Relaxed structures: Ba3SiO5

In Ba3SiO5, one Si atom in 4 was replaced by Na, Rh or Re. All runs used one cell of 36 atoms, in which the atoms and the lattice relaxed.

Na substituting for Si in Ba3SiO5 (I4/mcm), 1 in 4, spin-polarized, relaxed in r2SCAN:
36
Lattice="-0.0212 7.2356 0.0563 7.2349 -0.0212 0.0448 -0.0738 -0.0928 -11.8419" pbc="T T T"
O 0.66 2.403 -10.433
O 6.091 4.275 -10.398
O 4.533 0.837 -9.857
O 2.575 6.252 -9.796
Si 3.568 -0.078 -8.873
Ba 3.922 3.484 -8.867
Na 0.177 3.753 -8.897
Ba 7.138 0.233 -8.767
O 2.682 0.907 -7.883
O 4.487 6.21 -7.842
O 6.245 2.651 -7.373
O 0.875 4.493 -7.123
O 7.19 -0.025 -5.885
Ba 4.887 1.272 -5.751
Ba 1.288 2.275 -5.827
Ba 5.883 4.893 -5.785
Ba 2.304 5.919 -5.822
O 3.596 3.563 -5.681
O 2.577 0.797 -3.93
O 6.339 2.618 -3.899
O 0.884 4.588 -3.9
O 4.499 6.279 -3.871
Si -0.018 3.607 -2.943
Ba 3.552 3.611 -2.912
Ba -0.029 7.168 -2.928
Si 3.538 7.169 -2.882
O 4.443 0.918 -1.974
O 0.944 2.713 -1.951
O 6.231 4.47 -1.921
O 2.677 6.211 -1.863
Ba 2.278 1.253 -0.061
Ba 5.876 2.238 -0.119
O 7.186 7.14 -0.121
O 3.545 3.573 0.046
Ba 1.25 4.868 0.022
Ba 4.88 5.89 -0.014

Na substituting for Si in Ba3SiO5 (I4/mcm), 1 in 4, spin-polarized, relaxed in PBEsol:
36
Lattice="-0.0295 7.1532 0.0542 7.155 -0.0295 0.0418 -0.0684 -0.0888 -11.7759" pbc="T T T"
O 3.435 3.442 -11.716
O 0.67 2.339 -10.37
O 6 4.241 -10.347
O 4.497 0.83 -9.812
O 2.52 6.16 -9.753
Na 0.198 3.733 -8.858
Ba 3.886 3.445 -8.848
Si 3.497 7.068 -8.768
Ba 7.068 0.239 -8.722
O 2.642 0.907 -7.827
O 4.437 6.116 -7.788
O 6.165 2.608 -7.339
O 0.867 4.445 -7.057
O 7.11 -0.03 -5.872
Ba 1.271 2.248 -5.805
Ba 5.815 4.83 -5.77
Ba 2.274 5.85 -5.788
Ba 4.828 1.251 -5.734
O 3.553 3.516 -5.626
O 2.528 0.79 -3.919
O 6.266 2.56 -3.903
O 0.873 4.563 -3.886
O 4.466 6.203 -3.865
Si -0.024 3.566 -2.929
Ba 3.516 3.563 -2.89
Ba -0.043 7.093 -2.91
Si 3.493 7.086 -2.869
O 4.403 0.932 -1.957
O 0.948 2.678 -1.928
O 6.13 4.409 -1.903
O 2.643 6.116 -1.841
Ba 2.26 1.231 -0.057
Ba 5.819 2.213 -0.099
O 7.102 7.049 -0.15
Ba 1.226 4.804 0.022
Ba 4.816 5.828 -0.016

Rh substituting for Si in Ba3SiO5 (I4/mcm), 1 in 4, spin-polarized, relaxed in r2SCAN:
{"group": "P-42m", "cell": {"a": 7.261, "c": 11.615}, "sites": [["Ba", "2e", 0, 0.5, 0], ["Ba", "2f", 0, 0.5, 0.5], ["Ba", "4n", 0.183, 0.183, 0.7567], ["Ba", "4n", 0.3207, 0.3207, 0.2444], ["O", "4m", 0, 0.5, 0.2468], ["O", "4n", 0.1281, 0.1281, 0.0846], ["O", "4n", 0.1301, 0.1301, 0.3857], ["O", "4n", 0.3709, 0.3709, 0.5844], ["O", "4n", 0.3725, 0.3725, 0.9152], ["Rh", "1c", 0, 0, 0.5], ["Si", "1a", 0, 0, 0], ["Si", "1b", 0.5, 0.5, 0.5], ["Si", "1d", 0.5, 0.5, 0]]}

Rh substituting for Si in Ba3SiO5 (I4/mcm), 1 in 4, spin-polarized, relaxed in PBEsol:
{"group": "P-42m", "cell": {"a": 7.178, "c": 11.552}, "sites": [["Ba", "2e", 0, 0.5, 0], ["Ba", "2f", 0, 0.5, 0.5], ["Ba", "4n", 0.1825, 0.1825, 0.7563], ["Ba", "4n", 0.3211, 0.3211, 0.2446], ["O", "4m", 0, 0.5, 0.247], ["O", "4n", 0.1301, 0.1301, 0.0856], ["O", "4n", 0.1306, 0.1306, 0.3849], ["O", "4n", 0.3689, 0.3689, 0.5853], ["O", "4n", 0.3707, 0.3707, 0.9142], ["Rh", "1c", 0, 0, 0.5], ["Si", "1a", 0, 0, 0], ["Si", "1b", 0.5, 0.5, 0.5], ["Si", "1d", 0.5, 0.5, 0]]}

Rh substituting for Si in Ba3SiO5 (I4/mcm), 1 in 4, spin-polarized, relaxed in r2SCAN+rVV10:
{"group": "P-42m", "cell": {"a": 7.213, "c": 11.581}, "sites": [["Ba", "2e", 0, 0.5, 0], ["Ba", "2f", 0, 0.5, 0.5], ["Ba", "4n", 0.1823, 0.1823, 0.7566], ["Ba", "4n", 0.3218, 0.3218, 0.2445], ["O", "4m", 0, 0.5, 0.247], ["O", "4n", 0.129, 0.129, 0.0847], ["O", "4n", 0.1311, 0.1311, 0.3857], ["O", "4n", 0.3701, 0.3701, 0.5846], ["O", "4n", 0.3716, 0.3716, 0.9152], ["Rh", "1c", 0, 0, 0.5], ["Si", "1a", 0, 0, 0], ["Si", "1b", 0.5, 0.5, 0.5], ["Si", "1d", 0.5, 0.5, 0]]}

Re substituting for Si in Ba3SiO5 (I4/mcm), 1 in 4, spin-polarized, relaxed in r2SCAN:
36
Lattice="-0.0468 7.276 0.0002 7.3614 -0.0468 -0.0001 0.0001 -0.0003 -11.6385" pbc="T T T"
O 3.652 3.614 -11.615
O 1.059 2.966 -10.072
O 6.244 4.261 -10.071
O 4.695 0.817 -9.709
O 2.611 6.411 -9.71
Ba 3.652 3.614 -8.841
Si 3.676 -0.024 -8.717
Ba 7.358 -0.046 -8.714
Re 7.333 3.591 -8.683
O 2.829 0.988 -7.73
O 4.474 6.241 -7.728
O 6.034 3.125 -7.476
O 1.269 4.105 -7.476
O 7.356 -0.047 -6.111
Ba 4.973 1.348 -5.774
Ba 2.331 5.881 -5.773
Ba 1.375 2.215 -5.656
Ba 5.93 5.015 -5.657
O 3.652 3.614 -5.444
O 2.64 0.768 -3.887
O 6.502 2.571 -3.918
O 0.802 4.658 -3.918
O 4.664 6.461 -3.887
Si 3.676 -0.024 -2.894
Ba 7.356 -0.047 -2.855
Si 7.333 3.591 -2.929
Ba 3.653 3.614 -2.837
O 0.972 2.776 -1.951
O 6.332 4.453 -1.951
O 4.49 0.996 -1.906
O 2.814 6.233 -1.906
O 7.356 -0.047 -0.192
Ba 6.003 2.235 -0.097
Ba 1.301 4.994 -0.097
Ba 2.35 1.33 -0.04
Ba 4.955 5.899 -0.039

Re substituting for Si in Ba3SiO5 (I4/mcm), 1 in 4, spin-polarized, relaxed in PBEsol:
36
Lattice="-0.0466 7.2019 0.0001 7.2854 -0.0466 0.0001 -0.0001 -0.0001 -11.5733" pbc="T T T"
O 3.614 3.578 -11.524
O 1.067 2.936 -10.011
O 6.163 4.219 -10.012
O 4.67 0.806 -9.668
O 2.558 6.349 -9.668
Ba 3.614 3.578 -8.802
Si 3.637 -0.023 -8.669
Ba 7.28 -0.047 -8.657
Re 7.257 3.554 -8.643
O 2.804 1.004 -7.674
O 4.424 6.151 -7.674
O 5.964 3.1 -7.43
O 1.265 4.056 -7.43
O 7.28 -0.047 -6.098
Ba 4.919 1.336 -5.742
Ba 2.309 5.819 -5.742
Ba 1.354 2.189 -5.632
Ba 5.874 4.966 -5.632
O 3.614 3.578 -5.389
O 2.585 0.751 -3.878
O 6.436 2.521 -3.906
O 0.792 4.634 -3.906
O 4.643 6.404 -3.878
Si 3.637 -0.023 -2.879
Si 7.257 3.554 -2.91
Ba 7.28 -0.047 -2.84
Ba 3.614 3.578 -2.817
O 4.436 1.013 -1.883
O 0.985 2.747 -1.924
O 6.243 4.408 -1.924
O 2.792 6.142 -1.883
O 7.28 -0.047 -0.223
Ba 5.943 2.21 -0.09
Ba 1.285 4.945 -0.09
Ba 2.325 1.312 -0.043
Ba 4.903 5.843 -0.043

Re substituting for Si in Ba3SiO5 (I4/mcm), 1 in 4, spin-polarized, relaxed in r2SCAN+rVV10:
36
Lattice="-0.039 7.2244 0.0003 7.3042 -0.0389 0.0002 -0.0003 -0.0004 -11.6008" pbc="T T T"
O 1.068 2.943 -10.036
O 6.188 4.24 -10.037
O 4.641 0.85 -9.68
O 2.613 6.336 -9.679
Ba 3.628 3.592 -8.806
Si 3.647 -0.02 -8.69
Ba 7.298 -0.039 -8.69
Re 7.28 3.573 -8.654
O 2.771 0.966 -7.704
O 4.484 6.218 -7.704
O 5.993 3.078 -7.449
O 1.263 4.107 -7.45
O 7.299 -0.039 -6.051
Ba 4.926 1.325 -5.755
Ba 2.329 5.861 -5.756
Ba 1.35 2.215 -5.641
Ba 5.904 4.97 -5.641
O 3.627 3.593 -5.468
O 2.641 0.808 -3.878
O 6.422 2.576 -3.902
O 0.833 4.609 -3.903
O 4.613 6.377 -3.878
Si 3.647 -0.02 -2.887
Si 7.279 3.573 -2.916
Ba 3.627 3.594 -2.846
Ba 7.26 7.184 -2.842
O 4.498 0.97 -1.902
O 0.954 2.725 -1.939
O 6.3 4.461 -1.94
O 2.756 6.216 -1.902
O 7.299 -0.039 -0.141
Ba 5.967 2.231 -0.099
Ba 1.288 4.954 -0.098
Ba 2.345 1.312 -0.038
O 3.627 3.593 -0.008
Ba 4.91 5.873 -0.038
